Cu5Ni4 (I4/mmm)

This crystal was modelled from Fe5Ni4 (I4/mmm) by replacing Fe by Mo, then replacing Mo by Cu.

How was it computed?
The geometry is from PBEsol (VASP, 500 eV cutoff) under symmetry constraints.

Computing times, on virtual CPUs of a shared AMD EPYC server
Method | k-points | One run
PBEsol (VASP) | 9×9×9 | 3 min on 8 CPUs
One run is the wall time to compute the 9-atom cell from scratch, at fixed geometry with those k-points, plus any analysis of its bands, orbitals and charges, which differs between methods.

The density of states is a broadened average over interpolated bands, and can be 20% or more from the value at the Fermi level itself. The spins were started parallel, and another order may lie lower.

Where are the atoms?
The crystal is tetragonal (I4/mmm). Its primitive cell in extended XYZ format, in Å:
9
Lattice="0 1.7552 -5.275 0 1.7552 5.275 5.275 -1.7552 0" pbc="T T T"
Cu 0 0 0
Cu 1.748 0 1.748
Cu 3.527 0 3.527
Cu 1.748 0 -1.748
Cu 3.527 0 -3.527
Ni 3.514 0 0
Ni 1.761 1.755 0
Ni 0 1.755 1.761
Ni 0 1.755 -1.761

What does the calculation predict?
Formation energy (eV/atom): PBEsol gives 0.028
Spin moment per atom (μB): PBEsol gives 0.06
Volume per atom (Å³): PBEsol gives 10.85
Density of states at E_F (states/eV per atom): PBEsol gives 1.11

It has no band gap in PBEsol, and the states at the Fermi level are mainly Ni d. The machine-learned potential SevenNet-0 has no result, as it relaxes the parent to another structure. The force field EAM has no result, as it relaxes the parent to another structure.

What is known of its stability?
In PBEsol it is unstable against its elements.